Computed properties of Ti2MoGa2 (P4/mbm)

The starting structure is a calculated one from the Alexandria database (agm003022900).

Method
VASP relaxed the cell in r2SCAN, with PBE PAW potentials (Ti_sv, Ga_d, Mo_sv), a 450 eV cutoff, Gaussian smearing of 0.1 eV. That geometry also served for PBEsol+SOC (VASP). A copy was also relaxed with PBEsol (GPAW) and the machine-learned potential PET-OMat-S.

Computing times, on virtual CPUs of a shared Intel Xeon server
Method | k-points | One run
r2SCAN (VASP) | 5×5×9 | not given
r2SCAN (GPAW) | 5×5×9 | 1.7 min on 6 CPUs
PBEsol (GPAW) | 5×5×9 | 2.1 min on 2 CPUs
PBEsol+SOC (VASP) | 5×5×9 | not given
SCAN (GPAW) | 5×5×9 | 3 min on 4 CPUs
PET-OMat-S | n/a | under 1 s on 1 CPU
One run is the wall time to compute the 10-atom cell from scratch, at fixed geometry with those k-points, plus any analysis of its bands, orbitals and charges, which differs between methods.

The density of states is a broadened average over interpolated bands, and can be 20% or more from the value at the Fermi level itself.

Properties
Property | Method and value
Formation energy (eV/atom) | r2SCAN gives −0.410, PBEsol gives −0.377, PET-OMat-S gives −0.343
Volume per atom (Å³) | r2SCAN gives 15.67, PBEsol gives 15.42, PET-OMat-S gives 15.94
Density of states at E_F (states/eV per atom) | r2SCAN gives 0.61, PBEsol gives 0.67, PBEsol+SOC gives 0.67

It has no band gap in r2SCAN, and the states at the Fermi level are mainly Ti d and Mo d.

Stability
At 0 K, PET-OMat-S finds it unstable against strain.

Structure
The crystal is tetragonal (P4/mbm). Its primitive cell in extended XYZ format, in Å:
10
Lattice="6.7714 0 0 0 6.7714 0 0 0 3.4182" pbc="T T T"
Ti 1.199 4.585 0
Ti 5.572 2.186 0
Ti 2.186 1.199 0
Ti 4.585 5.572 0
Ga 2.525 5.91 1.709
Ga 4.247 0.861 1.709
Ga 0.861 2.525 1.709
Ga 5.91 4.247 1.709
Mo 0 0 1.709
Mo 3.386 3.386 1.709